Computed properties of MoAsP (P1)

This crystal was built from MoP2 (Cmc21) by replacing 50% of the P by As in an ordered pattern.

How was it computed?
The geometry is from r2SCAN (VASP, 450 eV cutoff). Single-point runs followed with the hybrid HSE06 (VASP). Values from PBEsol (GPAW) follow a separate relaxation.

Computing times, on virtual CPUs of a shared Intel Xeon server
Method | k-points | One run
r2SCAN (VASP) | 6×6×6 | not given
r2SCAN (GPAW) | 6×6×6 | 6.7 min on 8 CPUs
PBEsol (GPAW) | 6×6×6 | 3.1 min on 8 CPUs
LAK (VASP) | 6×6×6 | not given
TASK (VASP) | 6×6×6 | not given
HSE06 (VASP) | 6×6×6 | not given
One run is the wall time to compute the 12-atom cell from scratch, at fixed geometry with those k-points, plus any analysis of its bands, orbitals and charges, which differs between methods. HSE06 (VASP) takes its exact exchange from every second k-point along each axis.

The formation energy's elemental references include orthorhombic P. HSE06 tends to make a metal's bands too wide and its moments too large, so a GGA is often nearer to measurement. The density of states is a broadened average over interpolated bands, and can be 20% or more from the value at the Fermi level itself.

Where are the atoms?
The crystal is triclinic (P1). Its primitive cell in POSCAR format:
MoAsP
1.0
1.6111 -5.7398 0.0013
3.2229 -0.001 5.1609
-3.2222 -0.0012 5.1604
As P Mo
4 4 4
Direct
0.3992 0.4973 0.1955
0.5987 0.445 0.7466
0.1461 0.9023 0.4788
0.8586 0.7275 0.157
0.4083 0.0026 0.7081
0.5937 0.9589 0.2527
0.1237 0.4063 0.9649
0.8721 0.2159 0.6523
0.8149 0.2925 0.2048
0.8097 0.8014 0.7011
0.1846 0.444 0.5527
0.1905 0.9619 0.0411

What does the calculation predict?
Property | r2SCAN | HSE06 | PBEsol
Formation energy (eV/atom) | −0.378 | n/a | −0.431
Volume per atom (Å³) | 15.91 | n/a | 15.53
Density of states within 0.4 eV of E_F (states/eV per atom) | 0.19 | 0.13 | 0.22

It has no band gap in r2SCAN, and the states at the Fermi level are mainly Mo d. It has none in HSE06 either.

What is known of its stability?
At 0 K, the machine-learned potential PET-OMat-S finds no imaginary vibration at the zone centre. Its r2SCAN energy of mixing from MoP2 and MoAs2 in the Cmc21 structure is +24 meV/atom.